Relaxed structures: La2FeAlO6

In La2FeAlO6, one Al atom in 4 was replaced by Si, Zn or Hg. All runs used one cell of 40 atoms, in which the atoms and the lattice relaxed.

La2FeAlO6 (R-3), spin-polarized, relaxed in PBEsol (VASP):
{"group": "R-3", "cell": {"a": 5.472, "c": 13.187}, "sites": [["Al", "3a", 0, 0, 0], ["Fe", "3b", 0, 0, 0.5], ["La", "6c", 0, 0, 0.2495], ["O", "18f", 0.0101, 0.4456, 0.7483]]}

Si substituting for Al in La2FeAlO6 (R-3), 1 in 4, spin-polarized, relaxed in PBEsol (VASP):
{"group": "R-3", "cell": {"a": 10.871, "c": 13.103}, "sites": [["Al", "9e", 0, 0.5, 0], ["Fe", "3b", 0, 0, 0.5], ["Fe", "9d", 0, 0.5, 0.5], ["La", "6c", 0, 0, 0.2518], ["La", "18f", 0.005, 0.5009, 0.2494], ["O", "18f", 0.0026, 0.2764, 0.2549], ["O", "18f", 0.0077, 0.7794, 0.2495], ["O", "18f", 0.0458, 0.8925, 0.9212], ["O", "18f", 0.0612, 0.1674, 0.4172], ["Si", "3a", 0, 0, 0]]}

Hg substituting for Al in La2FeAlO6 (R-3), 1 in 4, spin-polarized, relaxed in PBEsol (VASP):
{"group": "R-3", "cell": {"a": 11.027, "c": 13.278}, "sites": [["Al", "9e", 0, 0.5, 0], ["Fe", "3b", 0, 0, 0.5], ["Fe", "9d", 0, 0.5, 0.5], ["Hg", "3a", 0, 0, 0], ["La", "6c", 0, 0, 0.2497], ["La", "18f", 0.0159, 0.5032, 0.2511], ["O", "18f", 0.0071, 0.7243, 0.7315], ["O", "18f", 0.0195, 0.7923, 0.2402], ["O", "18f", 0.0434, 0.8587, 0.9082], ["O", "18f", 0.0724, 0.1662, 0.4174]]}
